Relaxed structures: Cr2Ir2C

In Cr2Ir2C, a fraction x of the Ir atoms was replaced by Co. Every composition used one cell of 10 atoms with 4 of these sites, and the atoms and the lattice relaxed.

Cr2Ir2C (C2/m), relaxed in PBEsol (VASP):
{"group": "C2/m", "cell": {"a": 4.704, "b": 2.715, "c": 8.875, "beta": 100.17}, "sites": [["C", "2a", 0, 0, 0], ["Cr", "4i", 0.1231, 0.5, 0.8689], ["Ir", "4i", 0.1218, 0, 0.3658]]}

Cr2Co2C (C2/m), spin-polarized, relaxed in PBEsol (VASP):
{"group": "C2/m", "cell": {"a": 4.569, "b": 2.643, "c": 8.338, "beta": 100.62}, "sites": [["C", "2a", 0, 0, 0], ["Co", "4i", 0.1279, 0, 0.383], ["Cr", "4i", 0.118, 0.5, 0.8567]]}
